Relaxed structures: MnSn4

In MnSn4, every Sn atom was replaced by Ge, Sb or Pb. Each began in the structure of MnSn4, and the atoms and the lattice relaxed within its symmetry.

MnSn4 (Fmmm), spin-polarized, relaxed in r2SCAN (VASP):
{"group": "Fmmm", "cell": {"a": 6.376, "b": 6.381, "c": 12.457}, "sites": [["Mn", "4a", 0, 0, 0], ["Sn", "16j", 0.25, 0.25, 0.1312]]}

MnSb4 (Fmmm), spin-polarized, relaxed in r2SCAN (VASP):
{"group": "Fmmm", "cell": {"a": 6.395, "b": 6.513, "c": 13.145}, "sites": [["Mn", "4a", 0, 0, 0], ["Sb", "16j", 0.25, 0.25, 0.1266]]}

MnPb4 (Fmmm), held on the lattice of MnSn4, spin-polarized, relaxed in PBEsol (VASP):
{"group": "Fmmm", "cell": {"a": 6.217, "b": 6.273, "c": 12.186}, "sites": [["Mn", "4a", 0, 0, 0], ["Pb", "16j", 0.25, 0.25, 0.1299]]}

MnPb4 (Fmmm), held on the lattice of MnSn4, spin-polarized, relaxed in r2SCAN (VASP):
{"group": "Fmmm", "cell": {"a": 6.376, "b": 6.381, "c": 12.458}, "sites": [["Mn", "4a", 0, 0, 0], ["Pb", "16j", 0.25, 0.25, 0.131]]}
